Relaxed structures: TiMo3S7Se

One point defect at a time was put into TiMo3S7Se: S vacancy (site 3 of 7); S vacancy (site 4 of 7); Mo vacancy (next to 4 S and 2 Se). The perfect cell has 24 atoms. Its lattice was held, and the atoms relaxed.

A neutral S vacancy (site 3 of 7) in TiMo3S7Se (Pm), 24-atom cell, relaxed in r2SCAN+D3(BJ):
23
Lattice="0 6.4282 0 5.6055 -3.2141 0.0017 -0.0035 -3.2141 -12.255" pbc="T T T"
Se 0.913 -1.607 -10.843
Se 0.919 1.607 -10.842
S 3.721 -3.217 -10.683
S 3.721 0.003 -10.683
Mo 4.641 -1.607 -9.154
Mo 4.64 -4.821 -9.144
Mo 1.87 -3.214 -9.149
Mo 1.87 0 -9.149
S 3.725 -3.209 -7.605
S 0.917 -1.607 -7.639
S 3.725 -0.005 -7.605
S 0.912 1.607 -7.638
S 1.917 -0.012 -4.708
S 1.917 3.226 -4.708
S 4.67 1.607 -4.643
S 4.732 -1.607 -4.175
Ti 1.208 1.607 -3.166
Mo 3.65 0.122 -3.092
Mo 3.65 3.092 -3.092
Ti 0.963 4.821 -3.119
S 4.645 1.607 -1.555
S 1.827 -0.022 -1.545
S 1.827 3.236 -1.545

A neutral S vacancy (site 3 of 7) in TiMo3S7Se (Pm), 24-atom cell, relaxed in rVV10:
23
Lattice="0 6.5216 0 5.6923 -3.2608 0.0059 -0.0128 -3.2608 -12.3462" pbc="T T T"
Se 0.917 -1.63 -10.944
Se 0.923 1.63 -10.942
S 3.768 -3.263 -10.771
S 3.768 0.002 -10.771
Mo 4.7 -4.891 -9.209
Mo 1.89 -3.261 -9.216
Mo 4.701 -1.63 -9.219
Mo 1.89 0 -9.216
S 0.918 -1.63 -7.687
S 0.913 1.63 -7.686
S 3.771 -3.256 -7.648
S 3.771 -0.005 -7.648
S 1.946 -0.014 -4.75
S 4.755 1.63 -4.685
S 1.946 3.275 -4.75
S 4.807 -1.63 -4.185
Ti 1.231 1.63 -3.188
Mo 3.703 0.128 -3.11
Mo 3.703 3.132 -3.11
Ti 0.981 4.891 -3.141
S 1.856 -0.021 -1.545
S 4.724 1.63 -1.548
S 1.856 3.281 -1.545

A neutral S vacancy (site 4 of 7) in TiMo3S7Se (Pm), 24-atom cell, relaxed in r2SCAN+D3(BJ):
23
Lattice="0 6.4282 0 5.6055 -3.2141 0.0017 -0.0035 -3.2141 -12.255" pbc="T T T"
Se 0.95 -1.615 -10.828
Se 0.95 1.615 -10.828
S 3.746 -3.214 -10.666
S 3.752 0 -10.67
Mo 4.67 -4.821 -9.135
Mo 1.901 -3.214 -9.128
Mo 4.67 -1.607 -9.135
Mo 1.9 0 -9.142
S 3.753 -3.214 -7.588
S 0.945 -1.602 -7.624
S 3.748 0 -7.593
S 0.945 1.602 -7.624
S 4.671 -1.64 -4.615
S 4.671 1.64 -4.615
S 1.875 3.214 -4.607
Mo 3.872 0 -3.104
Ti 0.842 1.787 -3.016
Mo 3.729 3.214 -3.049
Ti 0.842 4.641 -3.016
S 1.831 0 -1.97
S 4.624 -1.604 -1.5
S 4.624 1.604 -1.5
S 1.851 3.214 -1.454

A neutral S vacancy (site 4 of 7) in TiMo3S7Se (Pm), 24-atom cell, relaxed in rVV10:
23
Lattice="0 6.5216 0 5.6923 -3.2608 0.0059 -0.0128 -3.2608 -12.3462" pbc="T T T"
Se 0.958 -1.639 -10.922
Se 0.958 1.639 -10.922
S 3.798 -3.261 -10.747
S 3.804 0 -10.75
Mo 4.734 -4.891 -9.192
Mo 1.924 -3.261 -9.186
Mo 4.734 -1.63 -9.192
Mo 1.923 0 -9.2
S 0.951 -1.626 -7.663
S 0.951 1.626 -7.663
S 3.804 -3.261 -7.624
S 3.798 0 -7.628
S 4.742 -1.66 -4.661
S 4.742 1.66 -4.661
S 1.905 3.261 -4.651
Mo 3.934 0 -3.126
Mo 3.788 3.261 -3.071
Ti 0.849 1.816 -3.046
Ti 0.849 4.706 -3.046
S 1.856 0 -2.009
S 4.696 -1.628 -1.498
S 4.696 1.628 -1.498
S 1.876 3.261 -1.461

A neutral Mo vacancy (next to 4 S and 2 Se) in TiMo3S7Se (Pm), 24-atom cell, relaxed in r2SCAN+D3(BJ):
23
Lattice="0 6.4282 0 5.6055 -3.2141 0.0017 -0.0035 -3.2141 -12.255" pbc="T T T"
Se 0.768 -1.999 -10.951
Se 0.768 1.999 -10.951
S 3.794 -3.214 -10.573
S 3.42 0 -10.421
Mo 4.623 -4.927 -9.072
Mo 4.623 -1.501 -9.072
Mo 1.895 -3.214 -9.024
S 1.054 -1.509 -7.79
S 1.054 1.509 -7.79
S 3.817 -3.214 -7.548
S 3.982 0 -7.396
S 1.869 0 -4.658
S 1.862 3.214 -4.663
S 4.662 -1.615 -4.614
S 4.662 1.615 -4.614
Mo 3.711 0 -3.119
Ti 1.013 1.612 -3.113
Mo 3.698 3.214 -3.103
Ti 1.013 4.816 -3.113
S 4.652 -1.608 -1.597
S 1.883 0 -1.577
S 4.652 1.608 -1.597
S 1.855 3.214 -1.55

A neutral Mo vacancy (next to 4 S and 2 Se) in TiMo3S7Se (Pm), 24-atom cell, relaxed in rVV10:
23
Lattice="0 6.5216 0 5.6923 -3.2608 0.0059 -0.0128 -3.2608 -12.3462" pbc="T T T"
Se 0.783 -2.007 -11.045
Se 0.783 2.007 -11.045
S 3.843 -3.261 -10.663
S 3.473 0 -10.519
Mo 4.684 -4.998 -9.141
Mo 1.916 -3.261 -9.085
Mo 4.684 -1.524 -9.141
S 1.054 -1.532 -7.839
S 1.054 1.532 -7.839
S 3.866 -3.261 -7.593
S 4.029 0 -7.442
S 4.735 -1.639 -4.655
S 1.9 0 -4.688
S 4.735 1.639 -4.655
S 1.894 3.261 -4.692
Mo 3.784 0 -3.137
Ti 1.007 1.637 -3.135
Mo 3.769 3.261 -3.117
Ti 1.007 4.885 -3.135
S 4.724 -1.63 -1.587
S 1.912 0 -1.591
S 4.724 1.63 -1.587
S 1.882 3.261 -1.556
